Relaxed structures: AgAlO2

Hydrostatic pressure was applied to AgAlO2. The atoms and the lattice relaxed at each pressure.

AgAlO2 (R3m), at 1.5 GPa, relaxed in PBE (Quantum ESPRESSO):
{"group": "R3m", "cell": {"a": 2.887, "c": 18.332}, "sites": [["Ag", "3a", 0, 0, 0.161], ["Al", "3a", 0, 0, 0.9981], ["O", "3a", 0, 0, 0.2799], ["O", "3a", 0, 0, 0.7201]]}

AgAlO2 (R3m), at 3 GPa, relaxed in PBE (Quantum ESPRESSO):
{"group": "R3m", "cell": {"a": 2.878, "c": 18.277}, "sites": [["Ag", "3a", 0, 0, 0.8391], ["Al", "3a", 0, 0, 0.0019], ["O", "3a", 0, 0, 0.2797], ["O", "3a", 0, 0, 0.7202]]}

AgAlO2 (R3m), at 4.5 GPa, relaxed in PBE (Quantum ESPRESSO):
{"group": "R3m", "cell": {"a": 2.869, "c": 18.224}, "sites": [["Ag", "3a", 0, 0, 0.1608], ["Al", "3a", 0, 0, 0.9981], ["O", "3a", 0, 0, 0.2797], ["O", "3a", 0, 0, 0.7204]]}
